Relaxed structures: Ga2Se3

The amount of Si in Ga2Se3 was varied, by putting it in place of one Ga atom (site 1 of 2) in cells of 30 and 10 atoms. In each cell the atoms and the lattice relaxed.

Si substituting for Ga (site 1 of 2) in Ga2Se3 (Cc), 8.33% Si, relaxed in PBE (GPAW):
30
Lattice="1.3396 -5.9648 6.5071 1.3546 5.9897 6.5278 -8.8671 -0.0001 6.3396" pbc="T T T"
Se 0.189 1.024 2.323
Se -0.866 -0.995 5.586
Se -4.095 0.903 5.683
Se -0.894 2.898 5.74
Ga -5.481 -1.064 6.388
Ga -1.857 -2.973 6.483
Ga 1.316 -0.996 6.517
Se -1.842 1.033 8.818
Se -5.187 -1 8.908
Se -1.904 -2.861 8.981
Se 1.683 -0.942 8.982
Se -5.255 3.058 8.993
Se 1.6 3.073 9.036
Se -1.767 5.071 8.952
Ga -3.096 -4.91 9.729
Si -6.354 -2.938 9.714
Ga -6.523 1.025 9.661
Ga 0.489 -2.996 9.76
Ga 0.339 1.012 9.769
Ga -2.868 2.973 9.76
Se -6.312 5 12.003
Se -6.276 -3.047 12.109
Se -2.944 -0.973 12.097
Se -6.175 0.942 12.113
Se 0.659 0.943 12.241
Se -2.896 2.868 12.255
Ga -7.365 3.022 12.853
Ga -3.89 -2.976 13.002
Ga -0.739 -0.996 12.974
Se -4.011 1.177 15.387

Si substituting for Ga (site 1 of 2) in Ga2Se3 (Cc), 25% Si, relaxed in PBE (GPAW):
10
Lattice="-1.7133 0.0363 6.5247 6.7858 0.0319 0.4762 3.424 5.9612 0.2859" pbc="T T T"
Ga 3.561 3.006 0.334
Se 0.342 1.175 2.555
Se 3.849 3.031 2.849
Se 7.142 4.962 3.006
Ga 2.528 1.064 3.598
Si 6.033 3.022 3.903
Se 3.008 0.948 6.01
Se 2.894 5.052 6.046
Se 6.316 2.95 6.279
Ga 5.043 4.965 7.013
